Orthorhombic NaCrRhO4 from first principles

The starting structure is that of LiMnRhO4 (Imma), with Mn replaced by Cr, and Li replaced by Na.

VASP relaxed the atoms and the lattice in PBE+U, with PBE PAW potentials (O, Na_pv, Cr_pv, Rh_pv), a 520 eV cutoff, Gaussian smearing of 0.05 eV, U = 3.7 eV on Cr d and 5×5×2 k-points along the computed cell's own vectors. r2SCAN was run once at that geometry, with no U, from the same starting spins. Its potential for Cr has the 3p shell in the core. The spins are collinear and spin–orbit coupling is left out, so no moment has an orbital part. An atom's moment is the part within a sphere round it, so the atoms' moments needn't add up to the cell's. In a test, such moments on V to Ni lay typically 0.2 to 0.4 μB from measured ordered moments. In a test, a search of spin orders like the one below ended with antiparallel spins for three in four known antiferromagnets, and with parallel ones for seven in eight ferromagnets.

Computing times, on virtual CPUs of a shared server
Method | k-points | Work | Runs | Total CPU time
PBE+U (VASP) | 5×5×2 | 1 cell of 28 atoms, relaxed | 9 | 7.4 h
r2SCAN (VASP) | 5×5×2 | 1 cell of 28 atoms, fixed geometry | 1 | 1.7 h
A total includes any relaxation, mostly from another method's geometry, and further runs for band edges, spin states, other properties or references, whose cells and meshes can differ.

In a metal, r2SCAN tends to overstate moments. The PBE+U formation energy is against the pure elements, each relaxed by the same method but with no U on Cr. It includes the fitted corrections of Wang et al. (2021) that the Materials Project uses: −0.687 eV for each O and −1.999 eV for each Cr. In a test on known compounds, such values lay typically 0.05 eV per atom from measured enthalpies, and over 0.18 in one case of ten. It doesn't show whether the crystal is stable against other compounds.

Property | Method and value
Net spin moment of the 28-atom cell | PBE+U gives 0.00 μB, r2SCAN gives 0.00 μB
Formation energy | PBE+U gives −1.798 eV/atom
Volume | PBE+U gives 12.02 Å³ per atom

In PBE+U the state given has antiparallel spins that cancel, and no gap or one of under 0.1 eV. Its spins started with sizes of 4 μB on Cr. The cell was doubled to hold this order. The crystal was first relaxed from a start with parallel spins, and two other patterns of signs were then tried at that geometry. The lower lay 37 meV per atom of Cr below the first state, so it was relaxed in its turn and is the one given. The first had parallel spins, with a net moment of 13.27 μB for this cell. An order that wasn't tried may lie lower. The relaxation kept the symmetry of the atoms and their starting spins. Any distortions of under 0.02 Å were then averaged out.

The crystal is orthorhombic (Imma). Its 28-atom cell in fractional coordinates:
a, b, c = 6.143, 6.184, 10.734 Å; α, β, γ = 74.44°, 90°, 60.22°
O 0.6366 0.7268 0.9053
O 0.8447 0.3106 0.1134
O 0.4261 0.7342 0.1171
O 0.8398 0.7342 0.1171
O 0.3634 0.2732 0.0947
O 0.1553 0.6894 0.8866
O 0.5739 0.2658 0.8829
O 0.1602 0.2658 0.8829
O 0.1366 0.7268 0.4053
O 0.3447 0.3106 0.6134
O 0.9261 0.7342 0.6171
O 0.3398 0.7342 0.6171
O 0.8634 0.2732 0.5947
O 0.6553 0.6894 0.3866
O 0.0739 0.2658 0.3829
O 0.6602 0.2658 0.3829
Na 0.4413 0.1174 0.3087
Na 0.5587 0.8826 0.6913
Na 0.9413 0.1174 0.8087
Na 0.0587 0.8826 0.1913
Cr 0 0.5 0
Cr 0.5 0.5 0
Cr 0.5 0.5 0.5
Cr 0 0.5 0.5
Rh 0.75 0.5 0.25
Rh 0.5 0 0
Rh 0.25 0.5 0.75
Rh 0 0 0.5

Spin moments in μB, in the same order of atoms:
PBE+U: −0.10 −0.05 −0.07 −0.07 −0.10 −0.05 −0.07 −0.07 0.10 0.05 0.07 0.07 0.10 0.05 0.07 0.07 0.00 0.00 0.00 0.00 2.94 2.94 −2.94 −2.94 0.00 −0.55 0.00 0.55
r2SCAN: −0.08 −0.05 −0.06 −0.06 −0.08 −0.05 −0.06 −0.06 0.08 0.05 0.06 0.06 0.08 0.05 0.06 0.06 0.00 0.00 0.00 0.00 2.77 2.77 −2.77 −2.77 0.00 −0.51 0.00 0.51